Relaxed structures from a DFT study of interstitial Au in MgO (Fm-3m)

They can include metastable forms and reference structures, such as a clean host or a free molecule. Learned potentials proposed many of the starting structures, and made any amorphous part.

A periodic cell (AuMg80O80, charge -1), relaxed in r2SCAN:
161
Lattice="-4.204 8.408 8.408 -8.408 8.408 -4.204 -4.204 -8.408 8.408" pbc="T T T"
Mg -8.366 6.321 -2.147
O -6.283 6.315 -2.131
O -8.404 8.415 -2.123
O -8.307 6.304 -0.1
O -4.224 2.101 -0.005
Mg -2.129 2.101 -0.027
Mg -8.391 4.216 -0.011
O -6.292 4.204 -0.002
Mg -4.215 4.201 -0.005
Mg -6.262 6.311 -0.039
Mg -8.417 8.411 0.01
Mg -10.452 3.978 2.049
Mg -10.469 8.759 2.035
Mg -6.295 0.003 2.101
O -4.203 0.005 2.083
Mg -2.1 0.055 2.05
O -10.507 2.044 2.097
Mg -8.371 2.073 2.117
O -6.288 2.093 2.099
Mg -4.204 2.1 2.095
O -2.108 2.144 2.059
O -8.357 4.172 2.094
Mg -6.275 4.177 2.101
O -4.209 4.204 2.099
Mg -8.141 6.333 2.065
O -6.224 6.305 2.1
Au -10.46 6.498 2.087
O -8.284 8.55 2.093
O -10.512 10.648 2.083
Mg -8.358 10.578 2.098
Mg -10.525 12.657 2.09
O -11.576 5.06 3.096
Mg -2.067 -2.079 3.953
O -4.235 -2.119 4.144
O -2.104 0.137 4.077
Mg -2.108 2.173 4.139
Mg -6.34 -2.114 4.157
O -10.51 0.004 4.206
Mg -8.395 -0.001 4.205
O -6.292 -0.017 4.195
Mg -4.183 -0.015 4.219
O -8.339 2.045 4.204
Mg -6.287 2.086 4.208
O -4.207 2.128 4.194
Mg -8.346 4.19 4.242
O -6.284 4.204 4.208
Mg -4.211 4.216 4.202
O -8.357 6.295 4.232
Mg -6.288 6.313 4.234
O -4.216 6.313 4.222
Mg -8.452 8.383 4.17
O -6.305 8.402 4.2
O -10.521 8.485 4.219
Mg -10.522 10.549 4.226
O -8.436 10.53 4.194
O -10.523 12.637 4.199
O -12.603 14.731 4.192
Mg -10.479 2.082 4.263
Mg -10.638 6.047 4.484
O -10.222 3.98 4.564
O -4.597 -4.459 5.962
Mg -6.451 -4.283 6.251
Mg -4.473 -2.376 6.268
Mg -8.42 -2.093 6.29
O -6.393 -2.108 6.287
Mg -10.504 0 6.319
O -8.404 0 6.3
Mg -6.3 0.009 6.304
O -4.221 0.072 6.289
Mg -12.605 2.1 6.317
Mg -8.396 2.109 6.311
O -6.3 2.116 6.304
Mg -4.233 2.144 6.301
O -12.629 4.2 6.337
Mg -6.295 4.212 6.326
O -4.213 4.229 6.306
Mg -8.4 6.296 6.324
O -6.294 6.317 6.319
Mg -4.211 6.323 6.311
Mg -10.536 8.414 6.302
O -8.446 8.386 6.302
Mg -6.342 8.399 6.292
Mg -12.61 10.514 6.307
O -10.52 10.53 6.315
Mg -8.45 10.477 6.29
O -12.602 12.618 6.291
Mg -10.516 12.62 6.304
O -8.456 12.606 6.29
O -10.509 2.033 6.388
Mg -10.471 4.128 6.435
O -8.322 4.209 6.404
Mg -12.68 6.341 6.388
O -10.52 6.301 6.403
O -12.62 8.462 6.366
Mg -4.206 -8.389 8.397
O -4.215 -6.306 8.405
O -6.346 -4.205 8.4
O -8.411 -2.103 8.4
Mg -6.348 -2.072 8.445
O -10.491 -0.011 8.415
Mg -8.404 0.011 8.396
O -6.347 0.041 8.398
Mg -4.194 0 8.388
O -12.618 2.131 8.407
Mg -10.508 2.08 8.428
O -8.404 2.107 8.416
Mg -6.303 2.102 8.399
O -4.205 2.128 8.404
Mg -12.627 4.217 8.406
O -10.511 4.203 8.438
Mg -8.382 4.206 8.426
O -6.279 4.211 8.42
Mg -4.201 4.216 8.404
O -12.632 6.318 8.428
Mg -10.516 6.318 8.424
O -8.407 6.317 8.416
Mg -6.304 6.318 8.391
Mg -12.615 8.428 8.419
O -10.514 8.419 8.416
Mg -8.421 8.411 8.395
O -6.313 8.415 8.395
O -12.612 10.523 8.421
Mg -10.514 10.511 8.405
Mg -4.288 -4.25 8.478
O -4.41 -1.926 8.67
O -6.294 6.319 10.431
Mg -6.328 -4.18 10.506
Mg -8.406 -2.093 10.517
Mg -10.467 0.048 10.513
O -8.402 -0.001 10.494
Mg -6.302 0.006 10.496
O -10.479 2.134 10.497
Mg -8.396 2.095 10.489
O -6.296 2.104 10.492
O -12.639 4.236 10.477
Mg -10.524 4.216 10.485
O -8.398 4.212 10.482
Mg -6.289 4.185 10.479
O -14.725 6.325 10.508
Mg -12.62 6.321 10.499
O -10.52 6.32 10.485
Mg -8.427 6.318 10.478
Mg -14.719 8.412 10.511
O -12.607 8.405 10.506
O -6.374 -2.093 10.568
O -8.405 2.033 12.533
O -10.627 4.212 12.502
Mg -8.446 4.161 12.518
O -6.325 -4.175 12.601
Mg -6.332 -2.085 12.623
Mg -8.413 -0.004 12.598
O -6.31 -0.002 12.615
Mg -10.525 2.107 12.603
Mg -6.315 2.071 12.574
Mg -12.65 4.215 12.576
O -6.292 4.173 12.562
Mg -14.712 6.324 12.602
O -12.632 6.321 12.591
O -8.42 0.002 14.71
O -10.616 2.021 14.707
Mg -8.477 2.075 14.673

A periodic cell (AuMg80O80, atomic moments summing to 0.8 μB), relaxed in r2SCAN:
161
Lattice="-4.204 8.408 8.408 -8.408 8.408 -4.204 -4.204 -8.408 8.408" pbc="T T T"
O -4.207 4.204 -2.092
Mg -8.428 6.306 -2.092
O -6.316 6.305 -2.095
O -8.41 8.388 -2.108
O -4.195 2.109 -0.005
Mg -2.102 2.09 -0.015
O -10.511 4.207 0.008
Mg -8.413 4.204 0
O -6.322 4.208 -0.013
Mg -4.212 4.197 -0.018
Mg -10.509 6.303 0.006
O -8.415 6.301 -0.001
Mg -6.32 6.3 -0.016
O -10.509 8.391 0.002
Mg -8.407 8.382 -0.006
O -2.09 2.045 2.043
O -4.257 4.212 2.037
O -4.186 0.004 2.107
Mg -2.105 -0.014 2.089
Mg -6.236 0.071 2.094
O -10.509 2.119 2.102
Mg -8.403 2.128 2.102
O -6.301 2.123 2.1
Mg -4.185 2.114 2.102
Mg -10.503 4.207 2.102
O -8.406 4.208 2.095
Mg -6.315 4.204 2.081
O -10.502 6.303 2.105
Mg -8.407 6.304 2.096
O -6.326 6.308 2.08
Mg -10.511 8.382 2.107
O -8.408 8.391 2.1
Mg -6.303 8.396 2.101
O -10.544 10.422 2.13
Mg -8.39 10.452 2.125
Mg -10.794 12.328 2.381
O -2.345 3.958 3.961
O -4.183 -2.101 4.226
O -6.318 -0.011 4.208
Mg -4.205 -0.012 4.204
O -4.261 2.042 4.211
Mg -2.12 2.044 4.18
Mg -10.508 2.112 4.208
O -8.402 2.125 4.214
Mg -6.315 2.099 4.198
Mg -12.601 4.199 4.187
O -10.489 4.201 4.185
Mg -8.393 4.208 4.19
O -6.316 4.205 4.193
Mg -4.258 4.182 4.176
O -12.602 6.305 4.194
Mg -10.489 6.305 4.196
O -8.394 6.301 4.189
Mg -6.327 6.312 4.191
O -4.287 6.335 4.165
O -10.51 8.385 4.208
Mg -8.407 8.394 4.218
O -6.325 8.414 4.198
Mg -6.239 -2.114 4.276
O -10.506 0.057 4.26
Mg -8.422 0.067 4.271
Mg -10.503 10.438 4.273
O -8.42 10.453 4.262
O -10.548 12.581 4.287
Mg -12.62 2.034 6.238
O -12.573 4.175 6.23
Mg -10.435 4.215 6.243
O -12.616 8.465 6.249
Mg -6.299 -4.211 6.324
O -4.187 -4.2 6.322
Mg -8.411 -2.102 6.322
O -6.295 -2.101 6.327
Mg -4.189 -2.107 6.32
Mg -10.515 0.003 6.314
O -8.407 0.009 6.327
Mg -6.314 -0.009 6.309
O -4.215 -0.023 6.31
Mg -4.276 2.032 6.293
O -10.505 2.112 6.32
Mg -8.406 2.108 6.313
O -6.329 2.09 6.306
O -8.384 4.2 6.295
Mg -6.325 4.202 6.304
O -4.29 4.173 6.331
Mg -12.584 6.327 6.253
O -10.446 6.295 6.254
Mg -8.389 6.312 6.299
O -6.317 6.305 6.301
Mg -4.263 6.328 6.32
Mg -10.508 8.392 6.322
O -8.403 8.399 6.316
Mg -6.323 8.42 6.306
Mg -12.612 10.521 6.305
O -10.514 10.503 6.324
Mg -8.407 10.499 6.321
O -12.633 12.61 6.326
Mg -10.521 12.605 6.328
Mg -12.337 3.932 8.142
O -12.364 6.548 8.168
O -4.198 -6.31 8.39
O -6.302 -4.204 8.398
O -8.419 -2.101 8.382
Mg -6.303 -2.101 8.387
O -10.501 -0.025 8.403
Mg -8.402 -0.009 8.405
O -6.307 0.011 8.387
Mg -4.2 0.002 8.4
O -12.579 2.018 8.38
Mg -10.441 2.032 8.423
O -8.386 2.09 8.408
Mg -6.309 2.109 8.4
O -4.21 2.112 8.397
O -10.427 4.173 8.384
Mg -8.39 4.201 8.41
O -6.331 4.201 8.419
Mg -10.451 6.327 8.393
O -8.398 6.304 8.412
Mg -6.326 6.312 8.415
Mg -8.391 8.418 8.409
O -6.311 8.4 8.398
Mg -4.206 8.395 8.389
Mg -12.587 8.464 8.388
O -10.45 8.463 8.419
O -12.614 10.525 8.408
Mg -10.498 10.523 8.406
Mg -4.279 4.215 8.473
O -4.271 6.296 8.461
Au -13.663 5.253 9.464
Mg -8.472 -2.116 10.435
O -6.329 -2.074 10.425
Mg -6.292 0.065 10.443
Mg -6.321 -4.228 10.455
O -8.396 -0.013 10.503
O -10.453 2.043 10.507
Mg -8.4 2.096 10.515
O -6.312 2.123 10.499
Mg -10.452 4.183 10.538
O -8.397 4.202 10.52
Mg -6.32 4.208 10.526
O -10.425 6.336 10.546
Mg -8.386 6.311 10.521
O -6.32 6.301 10.525
Mg -14.738 8.466 10.528
O -12.583 8.493 10.541
O -14.964 6.554 10.749
O -12.364 3.958 10.754
Mg -12.333 6.583 10.78
Mg -6.582 -1.825 12.333
Mg -8.478 0.069 12.619
O -6.335 0.084 12.58
Mg -10.528 2.118 12.615
O -8.412 2.121 12.614
Mg -6.31 2.127 12.61
Mg -8.397 4.203 12.633
Mg -12.598 4.182 12.667
O -10.456 4.215 12.676
Mg -14.742 6.325 12.662
O -12.586 6.336 12.69
O -8.469 0.058 14.701
O -10.519 2.11 14.72
Mg -8.422 2.116 14.716

A periodic cell (AuMg80O80, charge +2, atomic moments summing to 0.9 μB), relaxed in r2SCAN:
161
Lattice="-4.204 8.408 8.408 -8.408 8.408 -4.204 -4.204 -8.408 8.408" pbc="T T T"
Mg -8.419 6.311 -2.102
O -6.303 6.3 -2.138
O -8.402 8.403 -2.113
O -4.198 2.121 0
Mg -2.099 2.115 -0.001
O -10.497 4.211 -0.005
Mg -8.402 4.218 -0.008
O -6.295 4.218 -0.013
Mg -4.199 4.213 -0.006
Mg -10.494 6.295 0
O -8.398 6.298 -0.013
Mg -6.303 6.303 -0.009
O -10.501 8.379 -0.006
Mg -8.396 8.374 -0.011
Mg -10.494 10.432 -0.015
O -4.145 0.044 2.106
Mg -2.079 0.002 2.095
Mg -6.127 0.184 2.09
O -2.087 2.122 2.118
O -10.519 2.159 2.103
Mg -8.401 2.191 2.099
O -6.267 2.167 2.104
Mg -4.159 2.15 2.104
Mg -10.511 4.22 2.105
O -8.404 4.226 2.099
Mg -6.304 4.23 2.094
O -4.184 4.22 2.115
O -10.508 6.288 2.109
Mg -8.402 6.295 2.1
O -6.303 6.301 2.095
Mg -10.513 8.324 2.106
O -8.396 8.356 2.102
Mg -6.282 8.379 2.101
O -10.526 10.318 2.109
Mg -8.37 10.359 2.102
Mg -11.028 12.085 2.202
O -10.546 12.575 4.131
O -4.17 -2.107 4.215
O -10.513 0.042 4.21
O -6.312 -0.003 4.166
Mg -4.179 -0.022 4.202
Mg -10.521 2.14 4.215
O -8.415 2.141 4.215
Mg -6.327 2.129 4.203
O -4.207 2.096 4.236
Mg -12.613 4.21 4.211
O -10.516 4.216 4.217
Mg -8.418 4.221 4.206
O -6.331 4.212 4.199
Mg -4.277 4.217 4.189
Mg -10.51 6.295 4.216
O -8.417 6.302 4.212
Mg -6.332 6.313 4.196
O -4.242 6.312 4.192
O -10.519 8.369 4.224
Mg -8.403 8.377 4.217
O -6.315 8.403 4.205
Mg -10.497 10.405 4.25
O -8.414 10.473 4.211
Mg -6.205 -2.122 4.251
Mg -8.432 0.107 4.251
O -2.146 4.157 4.28
Mg -6.297 -4.208 6.316
O -4.206 -4.195 6.313
Mg -8.415 -2.107 6.31
O -6.318 -2.114 6.3
Mg -4.195 -2.124 6.321
O -4.24 -0.061 6.304
Mg -10.518 0.011 6.312
O -8.419 -0.013 6.298
Mg -6.347 -0.043 6.309
Mg -4.378 1.923 6.3
Mg -12.604 2.083 6.294
O -10.512 2.108 6.315
Mg -8.427 2.11 6.319
O -6.361 2.062 6.302
O -12.61 4.211 6.334
Mg -10.487 4.205 6.301
O -8.417 4.209 6.31
Mg -6.38 4.201 6.305
O -4.386 4.188 6.311
Mg -12.604 6.309 6.302
O -10.516 6.307 6.332
Mg -8.409 6.314 6.309
O -6.348 6.323 6.307
Mg -4.346 6.347 6.301
O -12.607 8.407 6.319
Mg -10.506 8.397 6.326
O -8.419 8.413 6.316
Mg -6.328 8.438 6.306
Mg -12.612 10.52 6.298
O -10.512 10.513 6.298
Mg -8.404 10.503 6.314
O -12.606 12.614 6.289
Mg -10.514 12.614 6.307
Mg -12.498 4.091 8.341
Mg -4.225 -8.379 8.398
O -4.208 -6.284 8.416
O -6.307 -4.196 8.413
O -8.404 -2.107 8.402
Mg -6.307 -2.108 8.412
O -4.21 -2.112 8.421
O -10.502 -0.021 8.399
Mg -8.408 -0.01 8.41
O -6.306 -0.013 8.408
Mg -4.211 -0.034 8.42
O -12.603 2.054 8.395
Mg -10.48 2.067 8.417
O -8.403 2.088 8.408
Mg -6.33 2.09 8.414
O -4.204 2.093 8.372
O -10.467 4.201 8.401
Mg -8.39 4.199 8.407
O -6.331 4.198 8.413
Mg -4.301 4.218 8.448
Mg -10.432 6.305 8.399
O -8.385 6.318 8.408
Mg -6.323 6.321 8.412
O -4.236 6.309 8.409
O -10.498 8.429 8.44
Mg -8.379 8.426 8.401
O -6.307 8.426 8.41
Mg -12.612 8.494 8.393
O -12.599 10.548 8.395
Mg -10.498 10.549 8.397
O -12.565 6.355 8.487
Au -13.658 5.26 10.389
Mg -6.298 -4.198 10.503
Mg -8.424 -2.098 10.495
O -6.295 -2.103 10.533
O -8.389 -0.017 10.512
Mg -6.303 0.02 10.498
O -10.455 2.042 10.51
Mg -8.384 2.077 10.511
O -6.29 2.105 10.499
O -12.298 3.885 10.496
Mg -10.366 4.166 10.511
O -8.365 4.193 10.512
Mg -6.306 4.202 10.515
O -10.323 6.326 10.514
Mg -8.329 6.315 10.512
O -6.29 6.307 10.508
O -15.026 6.632 10.493
Mg -14.75 8.565 10.506
O -12.594 8.604 10.513
Mg -12.083 6.842 10.634
Mg -6.414 -1.987 12.542
Mg -8.433 0.032 12.618
O -6.301 0.049 12.598
Mg -10.493 2.085 12.606
O -8.399 2.114 12.611
Mg -6.304 2.137 12.6
Mg -12.54 4.128 12.64
O -10.478 4.206 12.619
Mg -8.378 4.199 12.622
O -12.574 6.348 12.55
Mg -14.79 6.385 12.638
O -8.461 0.064 14.715
O -10.526 2.124 14.711
Mg -8.43 2.135 14.716
O -12.622 4.21 14.682

A periodic cell (AuMg39O39, charge -1), relaxed in r2SCAN:
79
Lattice="-6.306 4.204 6.306 -6.306 -6.306 4.204 6.306 4.204 6.306" pbc="T T T"
O -2.089 -2.114 2.081
Mg -2.093 0.01 2.079
O -0.006 0.01 2.101
Mg -2.076 -2.149 4.144
Mg -4.279 -0.001 4.1
O -2.125 -0.028 4.107
Mg 0.015 -0.01 4.148
O -4.264 2.076 4.119
Mg -2.108 2.106 4.138
O 0.025 2.12 4.106
Mg 2.159 2.089 4.135
Mg -4.145 -4.166 4.235
O -4.12 -2.098 4.261
Mg -2.381 -0.252 6.021
O 0.321 -0.288 5.994
O -2.405 2.406 5.988
Mg 0.291 2.378 6.026
Mg -6.307 -4.191 6.286
O -4.198 -4.19 6.286
O -2.116 -2.168 6.28
O -6.313 -2.086 6.266
Mg -4.25 -2.139 6.311
Mg -6.321 0.024 6.28
O -4.292 -0.021 6.263
O -6.305 2.114 6.31
Mg -4.253 2.119 6.264
O 2.204 2.136 6.252
Mg -6.32 4.177 6.346
O 4.248 4.157 6.357
Au -1.046 1.056 7.339
Mg -6.319 -2.05 8.329
O -8.364 -2.031 8.319
O 2.177 4.284 8.349
O -4.278 -2.169 8.378
Mg -2.104 -2.126 8.411
Mg -8.38 0.007 8.375
O -6.306 0.014 8.364
Mg -4.256 0.011 8.409
Mg -6.32 2.104 8.393
O -4.291 2.15 8.409
Mg 2.166 2.137 8.39
Mg -4.248 4.268 8.363
O -2.115 4.297 8.393
Mg 0.02 4.266 8.377
Mg -2.378 2.379 8.649
O -2.411 -0.28 8.691
Mg 0.294 -0.252 8.652
O 0.317 2.416 8.674
O -6.271 -2.011 10.449
O -6.338 2.046 10.43
O -4.117 4.226 10.41
Mg -8.41 -2.052 10.467
O -10.583 -2.009 10.498
Mg -4.117 -2.005 10.475
O -8.389 -0.006 10.486
Mg -6.302 0.017 10.487
Mg -2.109 0.023 10.538
Mg 0.015 2.138 10.523
Mg -2.075 4.277 10.529
O -0.031 4.286 10.548
O -2.083 6.337 10.494
Mg 0.004 6.316 10.493
O 0.027 0.008 10.568
O -4.267 0.052 10.557
Mg -4.279 2.129 10.573
O -2.125 2.156 10.566
Mg -8.394 0.013 12.592
O -6.324 0.013 12.593
Mg -4.197 0.014 12.592
O -2.07 0.013 12.592
O -4.128 2.049 12.631
Mg -6.286 2.068 12.602
Mg -2.092 2.118 12.595
Mg -4.139 4.195 12.588
O -2.089 4.241 12.593
Mg -2.073 6.325 12.604
O -6.27 2.037 14.735
Mg -4.116 2.03 14.707
O -4.103 4.195 14.728

A periodic cell (AuMg39O39, charge +1), relaxed in r2SCAN:
79
Lattice="-6.306 4.204 6.306 -6.306 -6.306 4.204 6.306 4.204 6.306" pbc="T T T"
Mg -2.01 -0.081 2.023
O -2.1 -2.124 2.118
O 0.038 -0.007 2.103
Au -3.169 1.038 3.981
Mg -4.223 -4.243 4.237
Mg -2.072 -2.211 4.236
O -1.781 -0.306 4.217
Mg 0.125 -0.025 4.228
O 0.157 2.128 4.233
Mg 2.148 2.094 4.247
O -4.224 -2.25 4.252
Mg -4.7 -0.485 4.526
Mg -1.62 2.571 4.483
Mg -6.28 -4.225 6.319
O -4.194 -4.228 6.343
O -6.284 -2.082 6.32
O -2.109 -2.12 6.342
Mg -2.068 -0.022 6.335
O 0.025 0.016 6.341
O -6.337 2.1 6.342
Mg -4.239 2.133 6.33
O 2.122 2.088 6.34
Mg -6.299 4.196 6.303
O -4.194 4.218 6.331
O -0.013 4.195 6.293
Mg 2.105 4.189 6.329
O 4.203 4.192 6.32
Mg -4.168 -2.197 6.41
O -4.268 -0.056 6.393
Mg -6.408 0.039 6.41
Mg 0.09 2.089 6.419
O -2.034 2.165 6.377
Mg -2.101 -2.079 8.437
O -8.382 -1.957 8.435
Mg -6.167 -1.965 8.418
Mg -8.422 0.039 8.441
O -6.298 0.034 8.447
Mg -4.18 0.029 8.439
O -2.111 0.019 8.417
Mg -0.017 -0.001 8.429
Mg -6.287 2.107 8.449
O -4.194 2.109 8.409
Mg -2.11 2.112 8.431
Mg 2.11 2.088 8.442
O 2.026 4.141 8.361
Mg -4.197 4.201 8.426
O -2.111 4.212 8.443
Mg -0.025 4.203 8.427
O -4.167 -2.09 8.451
O -0.006 2.094 8.472
O -8.41 -0.008 10.545
Mg -6.308 -0.004 10.528
O -4.206 -0.014 10.518
Mg -2.123 -0.028 10.523
O -0.017 -0.039 10.528
Mg -0.148 1.954 10.524
O -6.247 2.05 10.538
Mg -4.198 2.095 10.518
O -2.142 2.081 10.524
O -4.18 4.194 10.532
Mg -2.151 4.189 10.535
O -2.13 6.311 10.539
Mg -0.128 6.332 10.527
O 1.777 6.616 10.52
Mg -8.421 -2.026 10.609
O -0.16 4.183 10.553
Mg -4.298 0.078 12.53
Mg -8.413 -0.005 12.647
O -6.344 -0.009 12.615
O -2.03 0.061 12.577
Mg -6.316 2.113 12.635
O -4.206 2.127 12.618
Mg -2.119 2.117 12.626
Mg -4.198 4.204 12.642
O -2.129 4.206 12.645
Mg -2.118 6.297 12.635
O -6.363 2.155 14.73
Mg -4.233 2.216 14.724
O -4.214 4.225 14.742

A periodic cell (AuMg39O39, charge +3), relaxed in HSE06:
79
Lattice="-6.306 4.204 6.306 -6.306 -6.306 4.204 6.306 4.204 6.306" pbc="T T T"
Mg -2.026 -0.132 2.035
O -2.1 -2.134 2.084
O 0.027 -0.006 2.08
Mg -4.211 -4.255 4.189
O -4.229 -2.281 4.194
Mg -2.067 -2.221 4.199
O -1.801 -0.284 4.193
Mg 0.138 -0.03 4.189
Au -3.164 1.043 4.189
O 0.2 2.126 4.185
Mg 2.17 2.108 4.196
Mg -1.537 2.647 4.418
O -4.046 0.162 5.818
Mg -6.198 -4.258 6.324
O -4.175 -4.223 6.29
Mg -4.153 -2.191 6.256
O -6.309 -2.105 6.29
O -2.103 -2.112 6.29
Mg -1.961 -0.062 6.343
O 0.047 0.016 6.306
Mg -6.41 0.052 6.255
O -6.337 2.107 6.298
O 2.127 2.108 6.295
Mg -4.286 2.233 6.343
O -2.018 2.173 6.28
Mg 2.103 4.187 6.31
Mg 0.105 2.091 6.368
O -8.573 -4.376 6.773
O -4.146 -2.008 8.332
Mg -6.12 -1.926 8.348
O -6.216 0.049 8.324
Mg 2.126 2.006 8.341
Mg -0.109 4.213 8.311
Mg -2.103 -2.098 8.376
O -8.383 -1.925 8.386
Mg -8.402 0.048 8.391
O -2.122 0.025 8.358
Mg 0.002 -0.007 8.401
Mg -6.287 2.102 8.402
O -4.18 2.087 8.362
Mg -2.105 2.116 8.371
O 2.015 4.13 8.398
Mg -4.192 4.205 8.397
O -2.129 4.195 8.385
Mg -4.167 0.053 8.483
O -0.004 2.099 8.453
Mg 1.534 3.656 10.256
O -6.303 -2.101 10.433
Mg -2.142 -0.055 10.4
O -10.514 -2.073 10.497
O -2.128 -2.089 10.524
Mg -0.022 -2.104 10.485
Mg -8.433 -2.009 10.542
O -8.389 -0.007 10.492
Mg -6.309 0.004 10.485
O -4.186 -0.028 10.528
Mg -0.187 1.924 10.539
O -6.252 2.053 10.491
Mg -4.203 2.094 10.509
O -4.175 4.182 10.488
Mg -2.171 4.195 10.485
O -0.201 4.179 10.498
O -2.132 6.325 10.5
Mg -0.14 6.333 10.493
O 1.798 6.587 10.495
O -0.092 -0.051 10.562
O -2.16 2.005 10.554
Mg -4.344 0.056 12.546
Mg -8.415 -0.001 12.603
O -6.352 -0.019 12.581
Mg -6.307 2.1 12.596
O -4.205 2.107 12.597
Mg -2.155 2.193 12.63
Mg -4.198 4.202 12.588
O -2.13 4.222 12.596
Mg -2.116 6.303 12.591
O -6.361 2.148 14.701
Mg -4.24 2.218 14.688
O -4.224 4.208 14.699

A periodic cell (AuMg39O39, charge +2, net moment 1 μB), relaxed in HSE06:
79
Lattice="-6.306 4.204 6.306 -6.306 -6.306 4.204 6.306 4.204 6.306" pbc="T T T"
Mg -1.995 -0.109 2.016
O -2.1 -2.128 2.081
O 0.041 -0.009 2.069
Au -3.145 1.058 4.062
Mg -4.216 -4.254 4.192
O -4.229 -2.275 4.196
Mg -2.067 -2.216 4.194
O -1.791 -0.291 4.171
Mg 0.133 -0.03 4.189
O 0.191 2.126 4.19
Mg 2.164 2.104 4.197
Mg -4.738 -0.517 4.265
Mg -1.563 2.62 4.332
O -4.224 -0.011 6.181
O -2.057 2.141 6.235
Mg -6.241 -4.238 6.288
O -4.184 -4.226 6.292
Mg -4.166 -2.183 6.316
O -6.299 -2.096 6.283
O -2.105 -2.117 6.292
Mg -2.026 -0.053 6.316
Mg -6.397 0.039 6.317
O 0.03 0.017 6.299
O -6.34 2.105 6.296
O 2.124 2.114 6.315
Mg -4.274 2.172 6.312
Mg 2.111 4.195 6.297
O 4.187 4.203 6.31
Mg 0.092 2.089 6.353
O -4.155 -2.056 8.381
Mg -2.103 -2.085 8.392
O -8.381 -1.934 8.39
Mg -6.135 -1.94 8.372
Mg -8.411 0.046 8.392
O -6.26 0.04 8.374
Mg -4.169 0.038 8.385
O -2.115 0.024 8.369
Mg -0.015 -0.006 8.391
Mg 2.112 2.047 8.39
Mg -6.285 2.101 8.405
O -4.187 2.098 8.361
Mg -2.116 2.106 8.38
O -0.016 2.098 8.424
Mg -4.193 4.203 8.385
O -2.121 4.191 8.379
Mg -0.069 4.205 8.37
O 2.047 4.159 8.468
O -10.507 -2.087 10.489
O -6.298 -2.111 10.464
Mg -8.424 -2.025 10.536
O -8.397 -0.01 10.495
Mg -6.304 0 10.485
O -4.198 -0.028 10.505
Mg -2.139 -0.042 10.485
O -0.052 -0.046 10.514
Mg -0.174 1.934 10.498
O -2.153 2.047 10.508
O -6.247 2.052 10.493
Mg -4.202 2.09 10.485
O -4.178 4.19 10.49
Mg -2.166 4.191 10.491
O -0.192 4.18 10.498
O -2.131 6.318 10.498
Mg -0.135 6.334 10.486
O 1.791 6.599 10.473
Mg -4.324 0.088 12.521
Mg -8.416 -0.005 12.597
O -6.349 -0.016 12.577
Mg -6.315 2.11 12.593
O -4.208 2.123 12.585
Mg -2.133 2.155 12.594
Mg -4.198 4.206 12.599
O -2.129 4.216 12.599
Mg -2.117 6.297 12.596
O -2.077 0.014 12.709
O -6.366 2.149 14.694
Mg -4.24 2.218 14.686
O -4.223 4.217 14.7
Mg -6.31 2.095 16.778

A periodic cell (AuMg39O39, charge +1), relaxed in HSE06:
79
Lattice="-6.306 4.204 6.306 -6.306 -6.306 4.204 6.306 4.204 6.306" pbc="T T T"
O -2.111 -2.116 2.076
Mg -2.065 -0.032 2.078
O 0.031 0.001 2.065
Mg -4.19 -4.242 4.171
O -4.231 -2.244 4.176
Mg -2.073 -2.212 4.194
O -1.783 -0.303 4.195
Mg 0.125 -0.025 4.187
O 0.156 2.124 4.161
Mg 2.148 2.117 4.18
Au -3.138 1.063 4.43
Mg -6.203 -4.243 6.201
O -4.178 -4.205 6.273
O -6.328 -2.123 6.293
Mg -4.187 -2.115 6.291
O -2.101 -2.126 6.301
O -4.272 -0.058 6.336
Mg -6.329 0.021 6.293
O 0.036 0.009 6.304
O -6.342 2.109 6.305
Mg 0.022 2.102 6.287
O 2.11 2.094 6.272
O -2.03 2.162 6.347
O 4.194 4.197 6.307
Mg -2.007 -0.08 6.39
Mg -4.298 2.185 6.389
Mg -7.91 -3.716 8.085
Mg 2.116 2.025 8.307
O 2.037 4.143 8.342
Mg -0.09 4.217 8.293
O -4.165 -2.081 8.394
Mg -2.109 -2.097 8.402
O -8.387 -1.957 8.36
Mg -6.157 -1.952 8.394
Mg -8.39 0.037 8.375
O -6.288 0.039 8.39
Mg -4.182 0.029 8.394
O -2.1 0.013 8.4
Mg 0.003 0.004 8.391
Mg -6.312 2.11 8.412
O -4.202 2.115 8.393
Mg -2.104 2.116 8.383
O 0.014 2.111 8.421
Mg -4.188 4.214 8.386
O -2.121 4.218 8.372
Mg 1.62 3.733 10.23
O -6.301 -2.094 10.447
O -10.513 -2.08 10.495
Mg -8.417 -2.09 10.475
Mg -4.197 -2.112 10.489
Mg -0.019 -2.106 10.469
O -8.398 -0.019 10.481
Mg -6.29 0.002 10.489
O -4.196 -0.019 10.502
Mg -2.127 -0.03 10.48
O -0.009 -0.034 10.472
O -6.248 2.05 10.494
Mg -0.14 1.964 10.5
Mg -4.204 2.08 10.48
O -2.138 2.09 10.467
O -4.176 4.199 10.481
Mg -2.146 4.213 10.466
O -0.153 4.177 10.481
O -2.126 6.316 10.488
Mg -0.121 6.331 10.486
O 1.787 6.605 10.499
O -2.04 0.054 12.529
Mg -2.139 2.197 12.507
Mg -8.414 0.001 12.582
O -6.33 -0.016 12.577
Mg -4.239 0.023 12.584
Mg -6.297 2.091 12.589
O -4.197 2.119 12.575
Mg -4.2 4.208 12.576
O -2.111 4.228 12.575
Mg -2.108 6.308 12.593
O -6.366 2.154 14.686
Mg -4.234 2.207 14.682
O -4.203 4.21 14.679
